Relaxed structures: Fe2CoPtB2

Films of Fe2CoPtB2 with (110) faces were cut to different thicknesses. Each has the bulk's composition, and bare surfaces. Indices refer to the conventional cell of the ordered crystal (Fmm2). The in-plane lattice was held at the bulk's, and all atoms relaxed.

The (110) surface of Fe2CoPtB2 (Fmm2), 3.7 Å film, spin-polarized, relaxed in PBEsol:
12
Lattice="7.4296 0 0 0 4.1782 0 0 0 16.0989" pbc="T T F"
Pt 6.131 1.145 6.935
Fe 3.675 2.187 6.853
Co 1.323 1.138 7.177
B 5.472 3.235 7.233
B 1.961 3.257 7.342
Fe 0.013 3.232 8.023
Fe 3.728 0.114 8.076
B 5.676 0.089 8.757
B 1.757 0.111 8.866
Co 5.037 2.208 8.922
Fe 7.39 1.16 9.246
Pt 2.416 2.202 9.164

The (110) surface of Fe2CoPtB2 (Fmm2), 3.7 Å film, spin-polarized, relaxed in r2SCAN:
12
Lattice="7.5787 0 0 0 4.2149 0 0 0 16.0989" pbc="T T F"
Fe 3.763 2.217 6.832
Pt 6.21 1.168 6.934
Co 1.339 1.18 7.113
B 2.027 3.311 7.336
B 5.582 3.268 7.266
Fe 0.026 3.266 7.936
Fe 3.816 0.11 8.163
B 1.793 0.108 8.833
B 5.816 0.065 8.763
Co 5.129 2.196 8.985
Pt 2.42 2.208 9.165
Fe 7.552 1.159 9.267

The (110) surface of Fe2CoPtB2 (Fmm2), 5.5 Å film, spin-polarized, relaxed in PBEsol:
18
Lattice="7.4296 0 0 0 4.1782 0 0 0 17.9472" pbc="T T F"
Fe 3.716 2.214 6.65
Pt 6.168 1.115 7.133
Co 1.286 1.026 7.192
B 1.91 3.285 7.159
B 5.51 3.237 7.26
Fe 3.706 0.118 7.765
Fe 0.035 3.219 8.159
B 1.779 0.142 8.974
B 5.567 0.142 8.974
Pt 2.478 2.231 8.974
Co 4.952 2.231 8.974
Fe 0.035 1.242 9.788
Fe 3.706 0.166 10.182
B 5.51 1.225 10.687
B 1.91 1.177 10.789
Pt 6.168 3.346 10.814
Co 1.286 3.436 10.755
Fe 3.716 2.247 11.297

The (110) surface of Fe2CoPtB2 (Fmm2), 5.5 Å film, spin-polarized, relaxed in r2SCAN:
18
Lattice="7.5787 0 0 0 4.2149 0 0 0 17.9472" pbc="T T F"
Fe 3.797 2.278 6.612
Co 1.287 1.123 7.161
Pt 6.283 1.189 7.154
B 1.96 3.386 7.208
B 5.635 3.319 7.283
Fe 3.79 0.142 7.757
Fe 0.047 3.289 8.141
B 1.833 0.143 8.974
B 5.684 0.143 8.974
Pt 2.534 2.25 8.974
Co 4.979 2.25 8.974
Fe 0.047 1.212 9.806
Fe 3.79 0.144 10.19
B 1.96 1.115 10.74
B 5.635 1.182 10.664
Pt 6.283 3.311 10.793
Co 1.287 3.378 10.786
Fe 3.797 2.223 11.335

The (110) surface of Fe2CoPtB2 (Fmm2), 7.4 Å film, spin-polarized, relaxed in PBEsol:
24
Lattice="7.4296 0 0 0 4.1782 0 0 0 19.7955" pbc="T T F"
Fe 3.673 2.14 6.709
Pt 6.165 1.125 7.058
Co 1.314 1.108 7.22
B 5.464 3.199 7.226
B 1.938 3.252 7.235
Fe 3.701 0.07 7.81
Fe 0.028 3.23 8.074
B 5.525 0.057 8.817
B 1.82 0.092 8.894
Co 4.965 2.088 9.002
Pt 2.523 2.19 9.137
Fe 0.033 1.209 9.499
Fe 3.747 0.189 10.297
Pt 6.238 3.387 10.659
Co 1.25 3.489 10.793
B 5.534 1.307 10.902
B 1.81 1.342 10.978
Fe 3.743 2.347 11.721
Fe 7.415 1.329 11.985
Co 5.029 0.291 12.575
B 5.653 2.325 12.561
B 1.749 2.378 12.569
Pt 2.451 0.274 12.738
Fe 7.388 3.436 13.086

The (110) surface of Fe2CoPtB2 (Fmm2), 7.4 Å film, spin-polarized, relaxed in r2SCAN:
24
Lattice="7.5787 0 0 0 4.2149 0 0 0 19.7955" pbc="T T F"
Fe 3.743 2.193 6.658
Pt 6.251 1.179 7.05
Co 1.339 1.17 7.166
B 5.573 3.249 7.218
B 1.986 3.312 7.246
Fe 3.79 0.078 7.801
Fe 0.03 3.27 7.995
B 5.654 0.046 8.789
B 1.871 0.086 8.849
Co 5.04 2.088 9.042
Pt 2.57 2.201 9.141
Fe 0.047 1.223 9.471
Fe 3.836 0.188 10.325
Pt 6.359 3.425 10.655
Co 1.251 3.538 10.753
B 5.66 1.325 10.946
B 1.865 1.365 11.007
Fe 3.819 2.356 11.8
Fe 0.001 1.333 11.995
B 5.776 2.313 12.55
Co 5.129 0.241 12.63
B 1.784 2.377 12.578
Pt 2.461 0.232 12.746
Fe 7.532 3.433 13.137
